Relaxed structures from a DFT study of interstitial Al in C (Fd-3m)

They can include metastable forms and reference structures, such as a clean host or a free molecule. Learned potentials proposed many of the starting structures, and made any amorphous part.

A periodic cell (AlC128, charge -2, net moment 1 μB), relaxed in DD-RSH-CAM:
129
Lattice="7.1195 -7.1195 0 7.1195 0 7.1195 0 -7.1195 7.1195" pbc="T T T"
C 6.66 -5.766 1.334
C 4.861 -3.937 1.257
C 3.102 -2.182 1.294
C 1.328 -0.424 1.315
C 3.873 -4.726 2.074
C 7.579 -8.482 2.192
C 5.834 -6.748 2.243
C 2.171 -3.064 2.175
C 6.726 -7.678 3.039
C 3.032 -3.897 3.002
C 6.748 -3.866 2.978
C 4.866 -2.144 3.04
C 8.408 -5.766 3.106
C 1.329 -2.209 3.084
C 3.102 -0.414 3.091
C 5.263 -6.2 3.481
Al 5.051 -4.434 3.516
C 3.881 -2.967 3.822
C 7.538 -6.774 3.932
C 7.572 -10.236 3.982
C 5.776 -8.528 3.986
C 9.33 -8.429 3.988
C 4.029 -6.776 4.046
C 2.247 -4.865 3.962
C 6.314 -6.22 4.549
C 3.121 -2.204 4.841
C 6.678 -9.372 4.874
C 4.812 -7.719 4.939
C 8.437 -7.559 4.864
C 3.159 -5.771 4.868
C 10.213 -5.764 4.873
C 1.355 -3.998 4.867
C 8.472 -3.926 4.884
C 6.668 -2.192 4.88
C 4.887 -0.422 4.874
C 6.441 -4.974 5.094
C 5.272 -4.248 5.303
C 9.373 -10.229 5.747
C 7.57 -12 5.762
C 5.778 -10.239 5.767
C 3.96 -8.513 5.788
C 7.567 -8.464 5.757
C 11.119 -8.434 5.76
C 5.698 -6.85 5.769
C 2.234 -6.647 5.758
C 9.311 -6.644 5.755
C 4.059 -4.935 5.843
C 7.587 -4.687 5.851
C 5.834 -3.047 5.883
C 8.472 -9.341 6.639
C 6.669 -7.581 6.641
C 8.419 -5.736 6.635
C 10.223 -3.979 6.644
C 6.675 -11.117 6.655
C 4.881 -9.342 6.65
C 3.108 -7.555 6.657
C 10.225 -7.538 6.651
C 1.342 -5.766 6.653
C 4.89 -5.848 6.698
C 12.006 -5.766 6.658
C 3.147 -4.002 6.651
C 4.895 -2.184 6.676
C 8.457 -2.181 6.661
C 6.67 -0.415 6.659
C 6.746 -3.87 6.794
C 7.556 -13.765 7.549
C 5.766 -11.995 7.549
C 9.355 -11.993 7.535
C 3.997 -10.193 7.514
C 7.573 -10.216 7.528
C 11.129 -10.218 7.549
C 2.216 -8.414 7.537
C 5.784 -8.434 7.526
C 9.345 -8.437 7.538
C 7.549 -6.647 7.524
C 9.319 -4.875 7.526
C 12.896 -8.42 7.561
C 3.998 -6.679 7.565
C 11.118 -6.646 7.556
C 5.808 -4.882 7.576
C 7.588 -3.046 7.61
C 8.467 -11.113 8.416
C 6.681 -9.287 8.387
C 10.236 -9.332 8.435
C 4.89 -7.54 8.425
C 8.461 -7.53 8.422
C 3.106 -5.772 8.44
C 6.68 -5.768 8.445
C 10.23 -5.73 8.423
C 4.896 -4 8.442
C 8.448 -3.966 8.435
C 12.017 -7.544 8.457
C 6.681 -2.2 8.451
C 5.815 -10.134 9.243
C 9.321 -13.764 9.333
C 7.554 -11.968 9.309
C 11.112 -12.002 9.328
C 9.338 -10.214 9.32
C 12.903 -10.233 9.326
C 3.999 -8.397 9.292
C 7.569 -8.415 9.306
C 11.124 -8.449 9.326
C 5.782 -6.657 9.325
C 9.361 -6.643 9.319
C 7.572 -4.878 9.327
C 10.214 -11.118 10.215
C 12.006 -9.368 10.212
C 8.462 -9.297 10.21
C 10.251 -7.554 10.217
C 6.676 -7.54 10.211
C 4.888 -5.77 10.215
C 8.471 -5.763 10.212
C 6.678 -4.001 10.216
C 11.109 -13.771 11.106
C 9.309 -11.994 11.118
C 12.899 -12.005 11.105
C 7.568 -10.175 11.078
C 11.105 -10.239 11.105
C 5.769 -8.427 11.099
C 9.347 -8.427 11.096
C 7.569 -6.651 11.101
C 12.005 -11.122 11.994
C 10.215 -9.344 11.998
C 8.461 -7.536 11.991
C 6.677 -5.768 11.995
C 12.896 -13.772 12.885
C 11.108 -12.001 12.883
C 9.344 -10.196 12.876
C 7.562 -8.418 12.881

A periodic cell (AlC128, charge +3), relaxed in HSE06:
129
Lattice="7.1195 -7.1195 0 7.1195 0 7.1195 0 -7.1195 7.1195" pbc="T T T"
C 4.893 -3.999 1.35
C 3.114 -2.226 1.335
C 1.337 -0.449 1.335
C 6.683 -5.788 1.351
C 7.563 -8.453 2.227
C 5.784 -6.676 2.234
C 4.004 -4.896 2.233
C 2.227 -3.117 2.226
C 6.675 -7.564 3.116
C 4.895 -5.785 3.12
C 8.439 -5.787 3.107
C 3.118 -4.007 3.117
C 6.673 -4.007 3.117
C 1.337 -2.225 3.112
C 4.893 -2.24 3.108
C 3.069 -0.493 3.068
C 7.581 -10.217 4.005
C 9.328 -8.471 4.006
C 5.784 -8.446 4.004
C 4.005 -6.674 4.006
C 7.555 -6.675 4.005
C 2.232 -4.895 4.005
C 5.782 -4.896 4.006
C 4.004 -3.123 4.005
C 6.683 -9.329 4.892
C 4.895 -7.561 4.895
C 8.439 -7.573 4.893
C 3.12 -5.785 4.895
C 6.671 -5.785 4.895
C 10.104 -5.785 4.894
C 1.351 -3.997 4.892
C 4.895 -4.01 4.895
C 8.44 -3.997 4.897
C 3.108 -2.241 4.893
C 6.683 -2.241 4.898
C 4.894 -0.577 4.901
C 7.599 -12 5.799
C 5.797 -10.2 5.797
C 9.344 -10.236 5.787
C 7.561 -8.453 5.787
C 11.107 -8.491 5.801
C 4.004 -8.447 5.784
C 2.232 -6.675 5.785
C 5.782 -6.674 5.784
C 9.307 -6.69 5.799
C 4.004 -4.896 5.784
C 7.555 -4.895 5.785
C 5.784 -3.124 5.785
C 6.677 -11.123 6.677
C 4.893 -9.33 6.681
C 8.454 -9.345 6.674
C 3.117 -7.564 6.673
C 6.673 -7.563 6.673
C 10.23 -7.569 6.679
C 1.351 -5.788 6.682
C 4.895 -5.785 6.67
C 8.44 -5.783 6.682
C 3.117 -4.007 6.673
C 6.675 -4.006 6.673
C 10.189 -3.959 6.721
C 4.898 -2.242 6.683
C 8.457 -2.226 6.678
C 6.726 -0.495 6.725
C 12.016 -5.792 6.806
C 7.581 -13.795 7.582
C 5.797 -12.002 7.6
C 9.344 -12.012 7.563
C 4.005 -10.22 7.58
C 7.564 -10.232 7.567
C 11.119 -10.236 7.563
C 2.227 -8.454 7.563
C 5.785 -8.453 7.563
C 9.338 -8.458 7.568
C 12.903 -8.473 7.583
C 4.004 -6.675 7.556
C 7.561 -6.677 7.563
C 11.108 -6.692 7.601
C 5.784 -4.894 7.556
C 9.328 -4.897 7.58
C 7.563 -3.117 7.563
C 4.893 -7.572 8.439
C 3.108 -5.787 8.438
C 6.683 -5.782 8.439
C 4.898 -3.996 8.438
C 8.453 -11.125 8.454
C 6.673 -9.345 8.455
C 10.234 -9.345 8.455
C 8.454 -7.564 8.455
C 12.017 -7.574 8.471
C 10.227 -5.784 8.47
C 8.457 -4.002 8.454
C 6.68 -2.226 8.455
C 9.328 -13.793 9.328
C 7.561 -12.012 9.346
C 11.107 -11.998 9.308
C 5.785 -10.236 9.346
C 9.338 -10.231 9.341
C 12.903 -10.217 9.327
C 4.005 -8.47 9.329
C 7.564 -8.457 9.342
C 11.119 -8.453 9.346
C 5.796 -6.688 9.309
C 9.344 -6.678 9.346
C 7.581 -4.895 9.327
C 4.895 -5.779 10.101
C 10.23 -11.12 10.23
C 8.453 -9.344 10.235
C 12.017 -9.329 10.226
C 6.676 -7.566 10.233
C 10.236 -7.563 10.236
C 8.47 -5.782 10.227
C 6.726 -3.955 10.184
C 11.019 -13.891 11.027
C 13.004 -11.907 11.019
C 9.307 -12 11.109
C 7.561 -10.236 11.122
C 11.107 -10.199 11.108
C 5.797 -8.49 11.112
C 9.344 -8.454 11.122
C 7.599 -6.689 11.111
Al 12.02 -12.906 12.012
C 12.016 -10.994 12.008
C 10.227 -9.329 12.016
C 8.47 -7.573 12.017
C 6.807 -5.784 12.015
C 9.328 -10.219 12.903
C 7.581 -8.472 12.904
C 13.003 -13.899 13.013
C 11.022 -11.919 13.001

A periodic cell (AlC128, charge +2, atomic moments summing to 0.7 μB), relaxed in HSE06:
129
Lattice="7.1195 -7.1195 0 7.1195 0 7.1195 0 -7.1195 7.1195" pbc="T T T"
C 6.675 -5.787 1.342
C 4.888 -4.002 1.347
C 3.12 -2.223 1.332
C 1.341 -0.442 1.332
C 7.57 -8.446 2.22
C 5.782 -6.677 2.231
C 4 -4.899 2.236
C 2.232 -3.112 2.223
C 6.679 -7.559 3.112
C 4.894 -5.787 3.12
C 8.447 -5.787 3.116
C 3.119 -4.004 3.117
C 6.672 -4.009 3.117
C 1.354 -2.213 3.106
C 4.894 -2.234 3.111
C 3.092 -0.469 3.088
C 7.601 -10.205 3.99
C 9.339 -8.46 4.007
C 5.791 -8.441 3.996
C 4.005 -6.678 4.006
C 7.557 -6.676 4.006
C 2.234 -4.895 4.004
C 5.782 -4.898 4.007
C 4.005 -3.12 4.006
C 6.707 -9.314 4.888
C 4.898 -7.564 4.892
C 8.432 -7.584 4.899
C 3.121 -5.787 4.894
C 6.67 -5.787 4.896
C 1.355 -3.995 4.887
C 4.896 -4.008 4.895
C 8.442 -4.002 4.902
C 3.113 -2.234 4.894
C 6.679 -2.234 4.897
C 4.894 -0.521 4.9
C 10.08 -5.821 4.962
C 7.595 -12.002 5.79
C 5.825 -10.193 5.761
C 9.346 -10.236 5.786
C 4.008 -8.457 5.78
C 7.565 -8.454 5.784
C 11.108 -8.479 5.8
C 2.233 -6.678 5.783
C 5.782 -6.678 5.783
C 9.276 -6.727 5.813
C 4.005 -4.897 5.783
C 7.552 -4.899 5.789
C 5.783 -3.12 5.784
C 10.84 -5.024 6.062
C 6.669 -11.128 6.663
C 4.895 -9.35 6.662
C 8.449 -9.354 6.675
C 3.121 -7.568 6.67
C 6.669 -7.571 6.673
C 10.215 -7.591 6.695
C 1.349 -5.787 6.676
C 4.896 -5.787 6.669
C 8.422 -5.793 6.696
C 3.118 -4.008 6.672
C 6.674 -4.004 6.672
C 10.161 -3.985 6.749
C 4.896 -2.235 6.678
C 8.459 -2.224 6.672
C 6.704 -0.47 6.701
C 11.95 -5.823 6.827
C 7.573 -13.789 7.571
C 5.773 -12.01 7.589
C 9.345 -12.014 7.562
C 4.001 -10.234 7.57
C 7.559 -10.244 7.565
C 11.12 -10.236 7.561
C 2.229 -8.452 7.561
C 5.781 -8.465 7.557
C 9.331 -8.475 7.576
C 12.901 -8.461 7.571
C 4.006 -6.677 7.556
C 7.551 -6.685 7.569
C 11.095 -6.727 7.631
C 5.785 -4.895 7.554
C 9.298 -4.894 7.61
C 7.566 -3.112 7.558
C 4.896 -7.573 8.44
C 3.114 -5.786 8.441
C 6.682 -5.782 8.44
C 4.903 -3.994 8.435
C 6.685 -2.213 8.438
C 8.453 -11.131 8.455
C 6.671 -9.353 8.453
C 10.234 -9.354 8.46
C 8.448 -7.573 8.46
C 12.011 -7.583 8.477
C 10.214 -5.793 8.487
C 8.452 -4.001 8.459
C 9.338 -13.788 9.337
C 7.56 -12.016 9.347
C 11.116 -12.001 9.312
C 5.782 -10.239 9.347
C 9.341 -10.243 9.348
C 12.916 -10.205 9.307
C 4.007 -8.462 9.335
C 7.563 -8.466 9.344
C 11.122 -8.455 9.343
C 5.798 -6.687 9.315
C 7.594 -4.89 9.314
C 9.338 -6.685 9.357
C 4.917 -5.765 10.119
C 6.769 -3.944 10.142
C 10.245 -11.127 10.24
C 8.456 -9.352 10.238
C 12.021 -9.314 10.202
C 6.678 -7.569 10.231
C 10.236 -7.571 10.24
C 8.468 -5.783 10.228
C 13.058 -11.866 10.963
C 11.064 -13.87 11.084
C 9.319 -12.009 11.134
C 7.561 -10.239 11.126
C 11.144 -10.194 11.083
C 5.793 -8.476 11.116
C 9.35 -8.465 11.126
C 7.592 -6.688 11.11
C 12.188 -10.914 11.839
Al 11.983 -12.681 12.048
C 10.246 -9.35 12.015
C 8.47 -7.574 12.014
C 6.789 -5.772 11.994
C 9.337 -10.234 12.907
C 7.574 -8.464 12.902
C 12.947 -13.875 12.968

A periodic cell (AlC128, charge +1), relaxed in HSE06:
129
Lattice="7.1195 -7.1195 0 7.1195 0 7.1195 0 -7.1195 7.1195" pbc="T T T"
C 6.672 -5.784 1.34
C 4.888 -4 1.342
C 3.124 -2.22 1.329
C 1.339 -0.434 1.333
C 7.57 -8.443 2.221
C 5.783 -6.676 2.23
C 4 -4.897 2.235
C 2.232 -3.108 2.224
C 6.681 -7.559 3.114
C 4.896 -5.786 3.119
C 8.461 -5.787 3.137
C 3.119 -4.003 3.117
C 6.677 -4.01 3.118
C 1.357 -2.21 3.108
C 4.903 -2.241 3.103
C 3.121 -0.478 3.066
C 7.6 -10.211 3.99
C 9.356 -8.452 4
C 5.794 -8.446 3.999
C 4.008 -6.678 4.006
C 7.565 -6.678 4.011
C 2.233 -4.896 4.003
C 5.785 -4.899 4.006
C 4.01 -3.12 4.002
C 4.92 -0.526 4.847
C 6.709 -9.321 4.89
C 4.901 -7.565 4.892
C 8.447 -7.584 4.897
C 3.122 -5.787 4.893
C 6.673 -5.787 4.899
C 1.353 -3.998 4.887
C 4.898 -4.008 4.893
C 8.422 -3.978 4.91
C 3.118 -2.231 4.888
C 6.685 -2.235 4.892
C 9.952 -5.67 5.175
C 7.584 -12.005 5.784
C 5.83 -10.206 5.759
C 9.351 -10.237 5.783
C 4.012 -8.457 5.78
C 7.573 -8.459 5.779
C 11.115 -8.467 5.778
C 2.232 -6.676 5.781
C 5.786 -6.679 5.782
C 9.264 -6.739 5.837
C 4.008 -4.897 5.782
C 7.545 -4.895 5.799
C 5.783 -3.116 5.782
C 10.735 -5.006 6.113
C 6.672 -11.129 6.665
C 4.903 -9.352 6.657
C 8.456 -9.357 6.675
C 3.122 -7.565 6.669
C 6.677 -7.575 6.669
C 10.218 -7.591 6.691
C 1.345 -5.785 6.672
C 4.899 -5.788 6.668
C 8.406 -5.799 6.718
C 3.12 -4.008 6.671
C 6.669 -4 6.676
C 4.896 -2.226 6.67
C 8.446 -2.203 6.676
C 6.682 -0.445 6.684
C 11.931 -5.809 6.803
C 10.156 -3.923 6.773
C 5.79 -8.471 7.547
C 7.566 -13.785 7.566
C 5.765 -12.009 7.576
C 9.349 -12.017 7.562
C 4.003 -10.213 7.577
C 7.567 -10.249 7.566
C 11.125 -10.237 7.56
C 9.341 -8.481 7.576
C 12.897 -8.451 7.563
C 2.227 -8.444 7.563
C 4.011 -6.68 7.553
C 7.55 -6.687 7.572
C 11.095 -6.72 7.625
C 5.787 -4.896 7.556
C 9.291 -4.881 7.623
C 7.561 -3.105 7.562
C 6.68 -9.358 8.449
C 4.908 -7.582 8.425
C 3.119 -5.79 8.443
C 6.696 -5.788 8.432
C 4.905 -3.999 8.44
C 6.681 -2.209 8.441
C 8.461 -11.136 8.461
C 10.239 -9.361 8.464
C 8.457 -7.577 8.458
C 12.008 -7.58 8.474
C 10.214 -5.789 8.488
C 8.446 -3.993 8.47
C 9.349 -13.789 9.344
C 11.132 -12.02 9.318
C 5.788 -10.245 9.342
C 12.917 -10.213 9.315
C 4.009 -8.478 9.314
C 7.578 -8.474 9.34
C 11.127 -8.458 9.345
C 5.834 -6.697 9.282
C 7.592 -4.891 9.318
C 7.568 -12.02 9.353
C 9.354 -10.257 9.358
C 9.34 -6.686 9.357
C 4.963 -5.816 10.087
C 8.465 -9.358 10.24
C 12.022 -9.322 10.21
C 6.697 -7.581 10.219
C 10.239 -7.572 10.24
C 8.466 -5.785 10.23
C 6.758 -3.962 10.157
C 10.255 -11.147 10.263
C 4.104 -6.84 10.935
C 13.061 -11.919 10.988
C 7.558 -10.233 11.13
C 11.159 -10.21 11.099
C 5.818 -8.494 11.11
C 9.354 -8.466 11.127
C 7.586 -6.688 11.11
C 9.298 -11.992 11.182
C 12.191 -10.96 11.867
Al 11.782 -12.686 11.977
C 10.249 -9.35 12.02
C 8.467 -7.57 12.012
C 6.746 -5.77 11.988
C 12.922 -13.828 12.922
C 9.322 -10.208 12.919
C 7.563 -8.449 12.9

A periodic cell (AlC128, atomic moments summing to 0.7 μB), relaxed in HSE06:
129
Lattice="7.1195 -7.1195 0 7.1195 0 7.1195 0 -7.1195 7.1195" pbc="T T T"
C 6.669 -5.772 1.33
C 4.886 -3.956 1.265
C 3.109 -2.19 1.302
C 1.332 -0.428 1.318
C 3.876 -4.754 2.064
C 7.584 -8.484 2.195
C 5.827 -6.758 2.216
C 2.197 -3.076 2.184
C 6.719 -7.674 3.04
C 3.06 -3.931 3.043
C 6.791 -3.873 2.99
C 4.884 -2.139 3.046
C 8.417 -5.765 3.097
C 1.338 -2.218 3.091
C 3.105 -0.416 3.092
C 5.189 -6.182 3.411
Al 5.111 -4.372 3.514
C 7.524 -6.75 3.919
C 3.923 -2.978 3.866
C 7.574 -10.24 3.985
C 5.775 -8.525 3.985
C 9.331 -8.429 3.983
C 4.003 -6.786 4.039
C 2.246 -4.88 3.977
C 6.279 -6.175 4.511
C 6.678 -9.371 4.874
C 4.816 -7.714 4.929
C 8.428 -7.554 4.861
C 3.151 -5.786 4.874
C 10.213 -5.762 4.871
C 1.356 -4 4.873
C 8.472 -3.916 4.874
C 3.122 -2.199 4.858
C 6.671 -2.185 4.885
C 4.888 -0.418 4.875
C 6.37 -4.932 5.069
C 5.246 -4.234 5.359
C 9.305 -6.642 5.745
C 7.572 -12.005 5.762
C 5.781 -10.244 5.766
C 9.369 -10.227 5.751
C 3.962 -8.515 5.79
C 7.563 -8.46 5.753
C 11.118 -8.427 5.763
C 5.688 -6.827 5.764
C 2.231 -6.657 5.765
C 4.036 -4.943 5.841
C 7.565 -4.661 5.821
C 5.835 -3.024 5.912
C 8.468 -9.337 6.638
C 6.666 -7.575 6.632
C 10.218 -7.535 6.646
C 8.4 -5.737 6.615
C 10.222 -3.982 6.642
C 6.681 -11.12 6.652
C 4.887 -9.351 6.654
C 3.11 -7.56 6.661
C 1.343 -5.769 6.655
C 4.887 -5.849 6.706
C 12.007 -5.769 6.654
C 3.14 -3.998 6.654
C 4.889 -2.173 6.688
C 8.46 -2.183 6.666
C 6.671 -0.417 6.661
C 6.745 -3.865 6.802
C 7.561 -13.772 7.549
C 5.778 -12.006 7.544
C 9.357 -11.997 7.536
C 3.994 -10.203 7.523
C 7.576 -10.218 7.525
C 2.22 -8.419 7.543
C 5.78 -8.435 7.525
C 9.343 -8.436 7.534
C 11.117 -6.653 7.544
C 7.543 -6.645 7.517
C 9.31 -4.868 7.517
C 11.127 -10.216 7.552
C 12.898 -8.42 7.564
C 3.996 -6.683 7.57
C 5.806 -4.882 7.584
C 7.597 -3.043 7.618
C 8.474 -11.111 8.411
C 6.691 -9.288 8.385
C 10.233 -9.333 8.432
C 12.01 -7.553 8.445
C 4.896 -7.544 8.43
C 8.456 -7.532 8.413
C 3.108 -5.772 8.441
C 6.68 -5.77 8.447
C 10.218 -5.756 8.411
C 4.894 -3.999 8.445
C 8.455 -3.973 8.444
C 6.681 -2.201 8.456
C 5.824 -10.133 9.25
C 9.327 -13.769 9.332
C 7.574 -11.975 9.3
C 11.113 -12.003 9.33
C 9.34 -10.213 9.319
C 12.903 -10.234 9.328
C 11.12 -8.453 9.322
C 4 -8.402 9.296
C 7.57 -8.413 9.306
C 5.783 -6.656 9.328
C 9.351 -6.652 9.317
C 7.573 -4.881 9.331
C 10.216 -11.117 10.214
C 12.004 -9.367 10.211
C 8.468 -9.292 10.205
C 10.237 -7.564 10.211
C 6.679 -7.538 10.212
C 4.889 -5.769 10.218
C 8.469 -5.768 10.213
C 6.678 -4.001 10.217
C 11.11 -13.771 11.106
C 9.312 -11.993 11.113
C 12.902 -12.006 11.106
C 7.587 -10.159 11.079
C 11.107 -10.239 11.104
C 5.777 -8.42 11.103
C 9.345 -8.431 11.097
C 7.57 -6.653 11.103
C 12.006 -11.123 11.992
C 10.217 -9.346 11.996
C 8.461 -7.54 11.993
C 6.678 -5.77 11.995
C 12.899 -13.773 12.886
C 11.11 -12.002 12.882
C 9.344 -10.195 12.88
C 7.564 -8.418 12.888

A periodic cell (AlC128, charge -1), relaxed in HSE06:
129
Lattice="7.1195 -7.1195 0 7.1195 0 7.1195 0 -7.1195 7.1195" pbc="T T T"
C 6.662 -5.767 1.336
C 4.859 -3.939 1.253
C 3.103 -2.184 1.298
C 1.329 -0.424 1.317
C 3.864 -4.736 2.058
C 7.584 -8.482 2.194
C 5.834 -6.753 2.238
C 2.182 -3.064 2.184
C 6.728 -7.678 3.042
C 3.044 -3.913 3.013
C 6.77 -3.874 2.994
C 4.884 -2.144 3.044
C 8.415 -5.767 3.103
C 1.333 -2.212 3.087
C 3.105 -0.417 3.092
C 5.254 -6.217 3.479
Al 5.067 -4.464 3.453
C 7.543 -6.767 3.932
C 3.934 -2.993 3.856
C 7.575 -10.238 3.984
C 5.779 -8.527 3.99
C 9.338 -8.436 3.984
C 4.022 -6.783 4.049
C 2.248 -4.87 3.967
C 6.304 -6.212 4.54
C 6.679 -9.373 4.876
C 4.815 -7.718 4.942
C 8.442 -7.564 4.865
C 3.153 -5.781 4.869
C 10.213 -5.762 4.872
C 1.356 -4 4.87
C 8.468 -3.915 4.873
C 3.132 -2.207 4.852
C 6.668 -2.185 4.881
C 4.888 -0.417 4.875
C 6.377 -4.945 5.059
C 5.248 -4.242 5.325
C 9.373 -10.23 5.748
C 9.308 -6.644 5.748
C 7.571 -12.001 5.763
C 5.779 -10.241 5.768
C 3.96 -8.513 5.792
C 7.567 -8.465 5.758
C 11.119 -8.428 5.763
C 5.697 -6.841 5.782
C 2.23 -6.652 5.762
C 4.042 -4.944 5.833
C 7.563 -4.661 5.817
C 5.83 -3.031 5.897
C 8.473 -9.34 6.64
C 6.668 -7.583 6.644
C 8.396 -5.734 6.61
C 10.218 -3.979 6.641
C 6.677 -11.119 6.655
C 4.882 -9.345 6.651
C 3.107 -7.556 6.659
C 10.223 -7.533 6.65
C 1.342 -5.766 6.655
C 4.89 -5.85 6.704
C 12.005 -5.765 6.657
C 3.143 -4 6.652
C 4.891 -2.175 6.685
C 8.457 -2.18 6.664
C 6.67 -0.413 6.662
C 6.74 -3.865 6.794
C 5.768 -11.996 7.548
C 9.356 -11.995 7.537
C 3.996 -10.193 7.514
C 7.575 -10.217 7.527
C 2.218 -8.414 7.541
C 5.782 -8.439 7.53
C 9.345 -8.435 7.536
C 7.545 -6.646 7.519
C 9.305 -4.872 7.512
C 7.557 -13.765 7.551
C 11.128 -10.216 7.551
C 12.897 -8.417 7.565
C 3.996 -6.682 7.57
C 11.116 -6.646 7.553
C 5.805 -4.882 7.58
C 7.59 -3.043 7.613
C 8.471 -11.11 8.415
C 6.688 -9.291 8.391
C 10.235 -9.33 8.434
C 4.895 -7.544 8.43
C 8.46 -7.528 8.417
C 3.108 -5.772 8.441
C 6.68 -5.769 8.445
C 10.218 -5.737 8.411
C 4.894 -3.998 8.444
C 8.451 -3.968 8.438
C 12.014 -7.545 8.456
C 6.681 -2.199 8.454
C 5.815 -10.134 9.249
C 9.325 -13.767 9.333
C 7.567 -11.972 9.307
C 11.113 -12.002 9.33
C 9.341 -10.212 9.32
C 12.903 -10.232 9.327
C 3.999 -8.402 9.297
C 7.571 -8.411 9.305
C 11.123 -8.449 9.326
C 5.782 -6.655 9.327
C 9.358 -6.645 9.316
C 7.572 -4.879 9.328
C 10.216 -11.116 10.216
C 12.007 -9.366 10.213
C 8.466 -9.291 10.205
C 10.248 -7.556 10.215
C 6.678 -7.537 10.212
C 4.889 -5.768 10.217
C 8.471 -5.764 10.212
C 6.679 -4 10.217
C 11.109 -13.77 11.105
C 9.311 -11.993 11.114
C 12.901 -12.003 11.105
C 7.579 -10.162 11.075
C 11.107 -10.237 11.105
C 5.775 -8.42 11.101
C 9.347 -8.427 11.095
C 7.571 -6.65 11.101
C 12.005 -11.121 11.994
C 10.216 -9.343 11.997
C 8.46 -7.537 11.992
C 6.677 -5.768 11.995
C 12.898 -13.77 12.887
C 11.108 -11.999 12.883
C 9.341 -10.194 12.877
C 7.561 -8.416 12.886

A periodic cell (AlC128, charge -2, atomic moments summing to 0.6 μB), relaxed in HSE06:
129
Lattice="7.1195 -7.1195 0 7.1195 0 7.1195 0 -7.1195 7.1195" pbc="T T T"
C 6.66 -5.766 1.334
C 4.862 -3.936 1.257
C 3.101 -2.181 1.294
C 1.327 -0.423 1.315
C 3.874 -4.725 2.073
C 7.58 -8.482 2.191
C 5.834 -6.748 2.241
C 2.171 -3.063 2.175
C 6.726 -7.679 3.039
C 3.033 -3.898 3.003
C 6.748 -3.864 2.977
C 4.867 -2.143 3.039
C 8.407 -5.766 3.107
C 1.33 -2.209 3.085
C 3.101 -0.414 3.091
C 5.262 -6.203 3.481
Al 5.053 -4.436 3.517
C 3.883 -2.967 3.822
C 7.539 -6.774 3.932
C 7.573 -10.236 3.982
C 5.776 -8.528 3.986
C 9.331 -8.429 3.988
C 4.028 -6.776 4.046
C 2.247 -4.865 3.962
C 6.314 -6.221 4.549
C 3.122 -2.204 4.842
C 6.678 -9.372 4.875
C 4.812 -7.72 4.938
C 8.438 -7.559 4.865
C 3.158 -5.771 4.868
C 10.213 -5.764 4.873
C 1.356 -3.998 4.868
C 8.472 -3.926 4.883
C 6.668 -2.192 4.88
C 4.887 -0.422 4.874
C 6.441 -4.973 5.092
C 5.27 -4.247 5.305
C 9.373 -10.229 5.748
C 7.571 -11.999 5.762
C 5.778 -10.239 5.768
C 3.959 -8.513 5.789
C 7.568 -8.464 5.758
C 11.119 -8.434 5.76
C 5.698 -6.85 5.77
C 2.234 -6.647 5.758
C 9.311 -6.644 5.755
C 4.057 -4.936 5.843
C 7.588 -4.687 5.852
C 5.835 -3.045 5.884
C 8.472 -9.341 6.639
C 6.67 -7.581 6.641
C 8.419 -5.736 6.635
C 10.222 -3.979 6.644
C 6.675 -11.117 6.655
C 4.882 -9.342 6.65
C 3.107 -7.554 6.656
C 10.225 -7.537 6.651
C 1.341 -5.766 6.653
C 4.891 -5.848 6.699
C 12.006 -5.766 6.658
C 3.147 -4.002 6.652
C 4.894 -2.184 6.677
C 8.456 -2.181 6.662
C 6.67 -0.415 6.659
C 6.745 -3.87 6.795
C 7.556 -13.765 7.549
C 5.767 -11.995 7.549
C 9.355 -11.993 7.535
C 3.997 -10.192 7.514
C 7.574 -10.215 7.528
C 11.129 -10.218 7.549
C 2.216 -8.413 7.537
C 5.784 -8.433 7.526
C 9.345 -8.437 7.538
C 7.55 -6.647 7.524
C 9.319 -4.875 7.526
C 12.896 -8.42 7.561
C 3.998 -6.679 7.565
C 11.119 -6.647 7.555
C 5.808 -4.883 7.576
C 7.589 -3.045 7.611
C 8.467 -11.113 8.416
C 6.683 -9.286 8.386
C 10.236 -9.332 8.435
C 4.891 -7.54 8.425
C 8.461 -7.53 8.422
C 3.105 -5.772 8.44
C 6.681 -5.768 8.445
C 10.23 -5.73 8.423
C 4.896 -4.001 8.442
C 8.449 -3.967 8.435
C 12.016 -7.544 8.456
C 6.681 -2.2 8.45
C 5.815 -10.133 9.242
C 9.32 -13.764 9.333
C 7.554 -11.969 9.31
C 11.111 -12.002 9.328
C 9.337 -10.214 9.32
C 12.903 -10.234 9.325
C 3.998 -8.396 9.292
C 7.569 -8.415 9.306
C 11.124 -8.449 9.326
C 5.782 -6.657 9.325
C 9.361 -6.644 9.319
C 7.572 -4.879 9.327
C 10.214 -11.118 10.215
C 12.006 -9.368 10.212
C 8.462 -9.297 10.21
C 10.25 -7.554 10.217
C 6.676 -7.54 10.211
C 4.887 -5.77 10.215
C 8.471 -5.763 10.212
C 6.678 -4.001 10.216
C 11.109 -13.771 11.106
C 9.309 -11.994 11.118
C 12.899 -12.005 11.105
C 7.568 -10.175 11.078
C 11.105 -10.239 11.105
C 5.77 -8.427 11.099
C 9.347 -8.428 11.096
C 7.569 -6.651 11.101
C 12.005 -11.122 11.994
C 10.215 -9.344 11.998
C 8.461 -7.536 11.992
C 6.677 -5.768 11.995
C 12.896 -13.771 12.885
C 11.108 -12 12.883
C 9.344 -10.196 12.877
C 7.562 -8.418 12.882
